Relaxed structures: ScZrRhCu

Biaxial strain was applied to ScZrRhCu in the (001) plane. Positive strain is tensile. The atoms and the rest of the lattice relaxed, so that the only stress is the imposed one.

ScZrRhCu (F-43m), relaxed in PBEsol (our DFT code):
{"group": "F-43m", "cell": {"a": 6.448}, "sites": [["Cu", "4c", 0.25, 0.25, 0.25], ["Rh", "4d", 0.25, 0.25, 0.75], ["Sc", "4a", 0, 0, 0], ["Zr", "4b", 0, 0, 0.5]]}

ScZrRhCu (F-43m), relaxed in vdW-DF3-opt2 (Quantum ESPRESSO):
{"group": "F-43m", "cell": {"a": 6.475}, "sites": [["Cu", "4c", 0.25, 0.25, 0.25], ["Rh", "4d", 0.25, 0.25, 0.75], ["Sc", "4a", 0, 0, 0], ["Zr", "4b", 0, 0, 0.5]]}

ScZrRhCu (F-43m), relaxed in HSE06 (our DFT code):
{"group": "F-43m", "cell": {"a": 6.513}, "sites": [["Cu", "4c", 0.25, 0.25, 0.25], ["Rh", "4d", 0.25, 0.25, 0.75], ["Sc", "4a", 0, 0, 0], ["Zr", "4b", 0, 0, 0.5]]}

ScZrRhCu (F-43m), relaxed in HISS (our DFT code):
{"group": "F-43m", "cell": {"a": 6.506}, "sites": [["Cu", "4c", 0.25, 0.25, 0.25], ["Rh", "4d", 0.25, 0.25, 0.75], ["Sc", "4a", 0, 0, 0], ["Zr", "4b", 0, 0, 0.5]]}

ScZrRhCu (F-43m), +0.75% biaxial strain in the (001) plane, relaxed in r2SCAN (our DFT code):
{"group": "I-4m2", "cell": {"a": 4.633, "c": 6.444}, "sites": [["Cu", "2c", 0, 0.5, 0.25], ["Rh", "2d", 0, 0.5, 0.75], ["Sc", "2a", 0, 0, 0], ["Zr", "2b", 0, 0, 0.5]]}

ScZrRhCu (F-43m), +0.75% biaxial strain in the (001) plane, relaxed in PBEsol (our DFT code):
{"group": "I-4m2", "cell": {"a": 4.594, "c": 6.384}, "sites": [["Cu", "2c", 0, 0.5, 0.25], ["Rh", "2d", 0, 0.5, 0.75], ["Sc", "2a", 0, 0, 0], ["Zr", "2b", 0, 0, 0.5]]}

ScZrRhCu (F-43m), +0.75% biaxial strain in the (001) plane, relaxed in vdW-DF3-opt2 (Quantum ESPRESSO):
{"group": "I-4m2", "cell": {"a": 4.613, "c": 6.41}, "sites": [["Cu", "2d", 0, 0.5, 0.75], ["Rh", "2c", 0, 0.5, 0.25], ["Sc", "2a", 0, 0, 0], ["Zr", "2b", 0, 0, 0.5]]}

ScZrRhCu (F-43m), +0.75% biaxial strain in the (001) plane, relaxed in HSE06 (our DFT code):
{"group": "I-4m2", "cell": {"a": 4.64, "c": 6.462}, "sites": [["Cu", "2c", 0, 0.5, 0.25], ["Rh", "2d", 0, 0.5, 0.75], ["Sc", "2a", 0, 0, 0], ["Zr", "2b", 0, 0, 0.5]]}

ScZrRhCu (F-43m), +0.75% biaxial strain in the (001) plane, relaxed in HISS (our DFT code):
{"group": "I-4m2", "cell": {"a": 4.635, "c": 6.458}, "sites": [["Cu", "2c", 0, 0.5, 0.25], ["Rh", "2d", 0, 0.5, 0.75], ["Sc", "2a", 0, 0, 0], ["Zr", "2b", 0, 0, 0.5]]}

ScZrRhCu (F-43m), +1.5% biaxial strain in the (001) plane, relaxed in r2SCAN (our DFT code):
{"group": "I-4m2", "cell": {"a": 4.667, "c": 6.387}, "sites": [["Cu", "2c", 0, 0.5, 0.25], ["Rh", "2d", 0, 0.5, 0.75], ["Sc", "2a", 0, 0, 0], ["Zr", "2b", 0, 0, 0.5]]}

ScZrRhCu (F-43m), +1.5% biaxial strain in the (001) plane, relaxed in PBEsol (our DFT code):
{"group": "I-4m2", "cell": {"a": 4.628, "c": 6.322}, "sites": [["Cu", "2c", 0, 0.5, 0.25], ["Rh", "2d", 0, 0.5, 0.75], ["Sc", "2a", 0, 0, 0], ["Zr", "2b", 0, 0, 0.5]]}

ScZrRhCu (F-43m), +1.5% biaxial strain in the (001) plane, relaxed in vdW-DF3-opt2 (Quantum ESPRESSO):
{"group": "I-4m2", "cell": {"a": 4.647, "c": 6.348}, "sites": [["Cu", "2c", 0, 0.5, 0.25], ["Rh", "2d", 0, 0.5, 0.75], ["Sc", "2a", 0, 0, 0], ["Zr", "2b", 0, 0, 0.5]]}

ScZrRhCu (F-43m), +1.5% biaxial strain in the (001) plane, relaxed in HSE06 (our DFT code):
{"group": "I-4m2", "cell": {"a": 4.674, "c": 6.416}, "sites": [["Cu", "2c", 0, 0.5, 0.25], ["Rh", "2d", 0, 0.5, 0.75], ["Sc", "2a", 0, 0, 0], ["Zr", "2b", 0, 0, 0.5]]}

ScZrRhCu (F-43m), +1.5% biaxial strain in the (001) plane, relaxed in HISS (our DFT code):
{"group": "I-4m2", "cell": {"a": 4.67, "c": 6.414}, "sites": [["Cu", "2c", 0, 0.5, 0.25], ["Rh", "2d", 0, 0.5, 0.75], ["Sc", "2a", 0, 0, 0], ["Zr", "2b", 0, 0, 0.5]]}

ScZrRhCu (F-43m), +2.25% biaxial strain in the (001) plane, relaxed in r2SCAN (our DFT code):
{"group": "I-4m2", "cell": {"a": 4.702, "c": 6.331}, "sites": [["Cu", "2c", 0, 0.5, 0.25], ["Rh", "2d", 0, 0.5, 0.75], ["Sc", "2a", 0, 0, 0], ["Zr", "2b", 0, 0, 0.5]]}

ScZrRhCu (F-43m), +2.25% biaxial strain in the (001) plane, relaxed in PBEsol (our DFT code):
{"group": "I-4m2", "cell": {"a": 4.662, "c": 6.26}, "sites": [["Cu", "2d", 0, 0.5, 0.75], ["Rh", "2c", 0, 0.5, 0.25], ["Sc", "2a", 0, 0, 0], ["Zr", "2b", 0, 0, 0.5]]}

ScZrRhCu (F-43m), +2.25% biaxial strain in the (001) plane, relaxed in vdW-DF3-opt2 (Quantum ESPRESSO):
{"group": "I-4m2", "cell": {"a": 4.682, "c": 6.287}, "sites": [["Cu", "2c", 0, 0.5, 0.25], ["Rh", "2d", 0, 0.5, 0.75], ["Sc", "2a", 0, 0, 0], ["Zr", "2b", 0, 0, 0.5]]}

ScZrRhCu (F-43m), +2.25% biaxial strain in the (001) plane, relaxed in HSE06 (our DFT code):
{"group": "I-4m2", "cell": {"a": 4.709, "c": 6.37}, "sites": [["Cu", "2d", 0, 0.5, 0.75], ["Rh", "2c", 0, 0.5, 0.25], ["Sc", "2a", 0, 0, 0], ["Zr", "2b", 0, 0, 0.5]]}

ScZrRhCu (F-43m), +2.25% biaxial strain in the (001) plane, relaxed in HISS (our DFT code):
{"group": "I-4m2", "cell": {"a": 4.704, "c": 6.371}, "sites": [["Cu", "2c", 0, 0.5, 0.25], ["Rh", "2d", 0, 0.5, 0.75], ["Sc", "2a", 0, 0, 0], ["Zr", "2b", 0, 0, 0.5]]}

ScZrRhCu (F-43m), +2.25% biaxial strain in the (001) plane, other dimensions held, relaxed in r2SCAN (our DFT code):
{"group": "I-4m2", "cell": {"a": 4.702, "c": 6.503}, "sites": [["Cu", "2c", 0, 0.5, 0.25], ["Rh", "2d", 0, 0.5, 0.75], ["Sc", "2a", 0, 0, 0], ["Zr", "2b", 0, 0, 0.5]]}

ScZrRhCu (F-43m), +2.25% biaxial strain in the (001) plane, other dimensions held, relaxed in PBEsol (our DFT code):
{"group": "I-4m2", "cell": {"a": 4.662, "c": 6.448}, "sites": [["Cu", "2d", 0, 0.5, 0.75], ["Rh", "2c", 0, 0.5, 0.25], ["Sc", "2a", 0, 0, 0], ["Zr", "2b", 0, 0, 0.5]]}

ScZrRhCu (F-43m), +2.25% biaxial strain in the (001) plane, other dimensions held, relaxed in vdW-DF3-opt2 (Quantum ESPRESSO):
{"group": "I-4m2", "cell": {"a": 4.682, "c": 6.475}, "sites": [["Cu", "2c", 0, 0.5, 0.25], ["Rh", "2d", 0, 0.5, 0.75], ["Sc", "2a", 0, 0, 0], ["Zr", "2b", 0, 0, 0.5]]}

ScZrRhCu (F-43m), +2.25% biaxial strain in the (001) plane, other dimensions held, relaxed in HSE06 (our DFT code):
{"group": "I-4m2", "cell": {"a": 4.709, "c": 6.513}, "sites": [["Cu", "2d", 0, 0.5, 0.75], ["Rh", "2c", 0, 0.5, 0.25], ["Sc", "2a", 0, 0, 0], ["Zr", "2b", 0, 0, 0.5]]}

ScZrRhCu (F-43m), +2.25% biaxial strain in the (001) plane, other dimensions held, relaxed in HISS (our DFT code):
{"group": "I-4m2", "cell": {"a": 4.704, "c": 6.506}, "sites": [["Cu", "2c", 0, 0.5, 0.25], ["Rh", "2d", 0, 0.5, 0.75], ["Sc", "2a", 0, 0, 0], ["Zr", "2b", 0, 0, 0.5]]}
